Tetragonal Sn2GeSiN4 from first principles

This crystal was built from Zn2GeSiN4 (I-42m) by replacing Zn by Sn.

VASP relaxed the cell in r2SCAN, with PBE PAW potentials (N, Si, Ge_d, Sn_d), a 520 eV cutoff, Gaussian smearing of 0.1 eV. A copy was also relaxed with PBEsol (VASP) and the machine-learned potential PET-OMat-S.

Computing times, on virtual CPUs of a shared Intel Xeon server
Method | k-points | One run
r2SCAN (VASP) | 12×12×12 | not given
r2SCAN (GPAW) | 12×12×12 | 21 min on 8 CPUs
PBEsol (VASP) | 12×12×12 | not given
SCAN (VASP) | 12×12×12 | not given
HSE06 (VASP) | 6×6×6 | not given
PET-OMat-S | n/a | under 1 s on 1 CPU
One run is the wall time to compute the 8-atom cell from scratch, at fixed geometry with those k-points, plus any analysis of its bands, orbitals and charges, which differs between methods.

The cell's proportions changed by 24% as it relaxed. A machine-learned potential finds that this structure, once disturbed, distorts and gains at least 90 meV per atom. The density of states is a broadened average over interpolated bands, and can be 20% or more from the value at the Fermi level itself.

{"space_group": "I-42m (No. 121)", "abc_angstrom": [4.316, 4.316, 11.509], "angles": [90, 90, 90], "sites": [["N", "8i", 0.2621, 0.2621, 0.086], ["Si", "2b", 0, 0, 0.5], ["Sn", "4d", 0, 0.5, 0.25], ["Ge", "2a", 0, 0, 0]]}

Property | r2SCAN | PBEsol | PET-OMat-S
Formation energy (eV/atom) | 0.069 | −0.006 | 0.084
Volume per atom (Å³) | 13.40 | 13.37 | 13.72
Density of states at E_F (states/eV per atom) | 0.31 | 0.35 | n/a

It has no band gap in r2SCAN, and the states at the Fermi level are mainly N p and Sn p. In GPAW, r2SCAN gives a formation energy of 0.132 eV/atom.

At 0 K, PET-OMat-S finds it unstable, with imaginary vibration at the zone centre (down to 69i cm⁻¹). In r2SCAN it is unstable against its elements.